Computed properties of CuGaZn (Pmmm)

CuGaZn was modelled from CuGaAl (Pmmm; itself made from Al2Cu by substitution) by replacing Al by Zn.

We optimised the atoms and lattice with plane-wave PBEsol in GPAW, keeping the symmetry. For comparison we relaxed it with the machine-learned potential PET-OMAD-S.

Computing times, on virtual CPUs of a shared server
Method | k-points | One run
PBEsol (GPAW) | 13×9×9 | 67 s on 2 CPUs
PET-OMAD-S | n/a | under 1 s on 1 CPU
One run is the wall time to compute the 3-atom cell from scratch, at fixed geometry with those k-points, plus any analysis of its bands, orbitals and charges, which differs between methods.

A machine-learned potential finds that this structure, once disturbed, distorts and gains at least 27 meV per atom. The density of states is a broadened average over interpolated bands, and can be 20% or more from the value at the Fermi level itself. The Fermi velocity is from interpolated bands, which at times puts it 10 to 20% too low.

data_CuGaZn
_symmetry_space_group_name_H-M 'Pmmm'
_symmetry_Int_Tables_number 47
_cell_length_a 2.66
_cell_length_b 4.184
_cell_length_c 4.224
_cell_angle_alpha 90
_cell_angle_beta 90
_cell_angle_gamma 90
loop_
_atom_site_label
_atom_site_fract_x
_atom_site_fract_y
_atom_site_fract_z
Zn1 0.5 0 0.5
Cu1 0 0 0
Ga1 0.5 0.5 0

Formation energy (eV/atom): PBEsol gives −0.002, PET-OMAD-S gives −0.013
Volume per atom (Å³): PBEsol gives 15.67, PET-OMAD-S gives 15.46
Bulk modulus (GPa): PET-OMAD-S gives 89
Density of states at E_F (states/eV per atom): PBEsol gives 0.29
Mean Fermi velocity (10⁵ m/s): PBEsol gives 10.7

It has no band gap in PBEsol.

At 0 K, PET-OMAD-S finds it unstable, with imaginary vibration in a supercell of 48 atoms (down to 154i cm⁻¹).